Computed properties of FeCoPtNi (P4mm)

The starting structure is that of CoFe (Pm-3m), with half of the Co replaced by Ni and half of the Fe replaced by Pt in one ordered arrangement.

How was it computed?
Structure relaxed by PBE in our DFT code. Also run on that structure: r2SCAN (our DFT code) and LDA (VASP).

Computing times, on virtual CPUs of a shared Intel Xeon (Granite Rapids) server
Method | k-points | One run
PBE (our DFT code) | 13×13×7 | 2.3 min on 2 CPUs
LDA (VASP) | 13×13×7 | not given
r2SCAN (our DFT code) | 13×13×7 | 2.2 min on 2 CPUs
One run is the wall time to compute the 4-atom cell from scratch, at fixed geometry with those k-points, plus any analysis of its bands, orbitals and charges, which differs between methods.

A machine-learned potential finds that this structure, once disturbed, distorts and gains at least 22 meV per atom. The density of states is a broadened average over interpolated bands, and can be 20% or more from the value at the Fermi level itself. The Fermi velocity is from interpolated bands, which at times puts it 10 to 20% too low. The spins were started parallel, and another order may lie lower.

What does the calculation predict?
Formation energy (eV/atom): PBE gives −0.047
Spin moment per atom (μB): PBE gives 1.41, r2SCAN gives 1.49, LDA gives 1.37
Volume per atom (Å³): PBE gives 12.50
Density of states at E_F (states/eV per atom): PBE gives 0.89, r2SCAN gives 0.80, LDA gives 1.04
Mean Fermi velocity (10⁵ m/s): PBE gives 2.7, r2SCAN gives 3.0, LDA gives 2.4

It has no band gap in PBE, and the states at the Fermi level are mainly Ni d and Co d. The force field EAM disagrees on the volume per atom, giving 11.55 Å³. The machine-learned potential MACE-MPA-0 has no result, as it relaxes the parent to another structure.

What has been measured?
A sample of this composition has been made, with a cell that fits Fm-3m (Kitagawa, 2022).

Where are the atoms?
Tetragonal, P4mm (No. 99), with a = 2.889 Å, c = 5.989 Å
Fe 1a (0, 0, 0.998)
Co 1b (1/2, 1/2, 0.220)
Ni 1b (1/2, 1/2, 0.781)
Pt 1a (0, 0, 0.500)